Relaxed structures: KAgIn2Se4

Hydrostatic pressure was applied to KAgIn2Se4. The atoms and the lattice relaxed at each pressure.

KAgIn2Se4 (I-4), at 2 GPa, relaxed in PBE:
{"group": "I-4", "cell": {"a": 7.112, "c": 8.974}, "sites": [["Ag", "2c", 0, 0.5, 0.25], ["In", "2b", 0, 0, 0.5], ["In", "2d", 0, 0.5, 0.75], ["K", "2a", 0, 0, 0], ["Se", "8g", 0.2131, 0.7799, 0.6543]]}

KAgIn2Se4 (I-4), at 4 GPa, relaxed in PBE:
{"group": "I-4", "cell": {"a": 7.167, "c": 8.167}, "sites": [["Ag", "2c", 0, 0.5, 0.25], ["In", "2b", 0, 0, 0.5], ["In", "2d", 0, 0.5, 0.75], ["K", "2a", 0, 0, 0], ["Se", "8g", 0.2148, 0.782, 0.663]]}

KAgIn2Se4 (I-4), at 8 GPa, relaxed in PBE:
{"group": "I-4", "cell": {"a": 7.124, "c": 7.564}, "sites": [["Ag", "2c", 0, 0.5, 0.25], ["In", "2b", 0, 0, 0.5], ["In", "2d", 0, 0.5, 0.75], ["K", "2a", 0, 0, 0], ["Se", "8g", 0.2181, 0.7812, 0.6676]]}
